Relaxed structures: SrNbNO2

In SrNbNO2, every N atom was replaced by P or As. Each began in the structure of SrNbNO2, and the atoms and the lattice relaxed within its symmetry.

SrNbNO2 (P4/mmm), unstable to distortion according to a learned potential, relaxed in r2SCAN (VASP):
{"group": "P4/mmm", "cell": {"a": 4.032, "c": 4.068}, "sites": [["N", "1c", 0.5, 0.5, 0], ["Nb", "1d", 0.5, 0.5, 0.5], ["O", "2e", 0, 0.5, 0.5], ["Sr", "1a", 0, 0, 0]]}

SrNbNO2 (P4/mmm), unstable to distortion according to a learned potential, relaxed in PBEsol (Quantum ESPRESSO):
{"group": "P4/mmm", "cell": {"a": 4.011, "c": 4.059}, "sites": [["N", "1c", 0.5, 0.5, 0], ["Nb", "1d", 0.5, 0.5, 0.5], ["O", "2e", 0, 0.5, 0.5], ["Sr", "1a", 0, 0, 0]]}

SrNbNO2 (P4/mmm), unstable to distortion according to a learned potential, relaxed in LDA (SIESTA):
{"group": "P4/mmm", "cell": {"a": 3.989, "c": 4.038}, "sites": [["N", "1c", 0.5, 0.5, 0], ["Nb", "1d", 0.5, 0.5, 0.5], ["O", "2e", 0, 0.5, 0.5], ["Sr", "1a", 0, 0, 0]]}

SrNbPO2 (P4/mmm), unstable to distortion according to a learned potential, relaxed in PBEsol (Quantum ESPRESSO):
{"group": "P4/mmm", "cell": {"a": 4.049, "c": 4.978}, "sites": [["Nb", "1d", 0.5, 0.5, 0.5], ["O", "2e", 0, 0.5, 0.5], ["P", "1c", 0.5, 0.5, 0], ["Sr", "1a", 0, 0, 0]]}

SrNbPO2 (P4/mmm), unstable to distortion according to a learned potential, relaxed in LDA (SIESTA):
{"group": "P4/mmm", "cell": {"a": 4.029, "c": 4.922}, "sites": [["Nb", "1d", 0.5, 0.5, 0.5], ["O", "2e", 0, 0.5, 0.5], ["P", "1c", 0.5, 0.5, 0], ["Sr", "1a", 0, 0, 0]]}

SrNbAsO2 (P4/mmm), unstable to distortion according to a learned potential, relaxed in PBEsol (Quantum ESPRESSO):
{"group": "P4/mmm", "cell": {"a": 4.071, "c": 5.153}, "sites": [["As", "1c", 0.5, 0.5, 0], ["Nb", "1d", 0.5, 0.5, 0.5], ["O", "2e", 0, 0.5, 0.5], ["Sr", "1a", 0, 0, 0]]}

SrNbAsO2 (P4/mmm), unstable to distortion according to a learned potential, relaxed in LDA (SIESTA):
{"group": "P4/mmm", "cell": {"a": 4.049, "c": 5.089}, "sites": [["As", "1c", 0.5, 0.5, 0], ["Nb", "1d", 0.5, 0.5, 0.5], ["O", "2e", 0, 0.5, 0.5], ["Sr", "1a", 0, 0, 0]]}
